Relaxed structures: PbGe3SeSTe2

In PbGe3SeSTe2, one Se atom in 4 was replaced by As or Br. All runs used one cell of 32 atoms, in which the atoms and the lattice relaxed.

As substituting for Se in PbGe3SeSTe2 (Pm), 1 in 4, relaxed in PBE:
32
Lattice="5.3698 0 8.5115 -6.1437 8.2165 0.1118 -6.1437 -8.2165 0.1118" pbc="T T T"
Ge -6.4 0 0.246
Ge -0.316 0.087 0.245
Ge -6.4 4.108 0.246
Ge -6.46 -4.196 0.357
Pb -3.439 -6.162 2.005
Se -6.429 -2.126 2.001
Pb -3.399 -2.063 2.001
Se -6.365 2.054 1.962
Pb -3.328 2.054 1.99
Se -6.429 6.234 2.001
As -6.378 -6.162 2.123
Pb -9.543 -2.045 2.112
Te -3.255 -4.107 4.303
Te -3.263 -0.011 4.314
Ge -0.416 0.038 4.339
Te -3.263 4.12 4.314
Ge -0.416 4.07 4.339
Ge -0.407 -4.11 4.375
Te -9.399 -0.001 4.414
Ge -6.55 0.002 4.487
Te -0.252 -2.068 6.313
Te -0.263 2.054 6.341
Te -6.395 -2.04 6.425
Te -6.401 2.054 6.415
Ge -3.527 -2.046 6.619
Ge -3.512 2.054 6.639
Ge -3.527 6.154 6.619
Ge -3.531 -6.162 6.656
S 2.706 0.03 8.166
S -3.438 -4.139 8.278
S -3.398 0.005 8.258
S -3.398 4.103 8.258

Br substituting for Se in PbGe3SeSTe2 (Pm), 1 in 4, relaxed in PBE:
32
Lattice="5.3863 0 8.4936 -6.1498 8.3556 0.1034 -6.1498 -8.3556 0.1034" pbc="T T T"
Ge -0.231 -0.307 0.063
Ge -6.381 -3.871 0.167
Ge -6.381 0.04 0.285
Ge -6.381 4.137 0.285
Pb -3.377 -2.116 1.928
Pb -3.468 2.089 1.901
Pb -9.527 -2.062 2.031
Se -6.449 -1.998 2.005
Pb -9.467 2.089 2.041
Br -0.33 2.089 2.039
Se -6.449 6.176 2.005
Se -6.475 2.089 2.09
Te -3.294 0.004 4.232
Te -3.294 4.174 4.232
Te -3.286 -4.206 4.336
Ge -0.439 -4.241 4.43
Te -9.436 0.028 4.44
Ge -0.468 -0.011 4.421
Ge -0.468 4.189 4.421
Ge -6.589 0.063 4.534
Te -0.258 2.089 6.303
Te -0.271 -2.102 6.371
Ge -3.495 -6.267 6.514
Te -6.421 -2.075 6.474
Te -6.397 2.089 6.482
Ge -3.49 -2.063 6.594
Ge -3.49 2.089 6.561
Ge -3.49 6.241 6.594
S 2.806 -0.142 8.135
S -3.343 -4.036 8.239
S -3.349 0.044 8.22
S -3.349 4.133 8.22
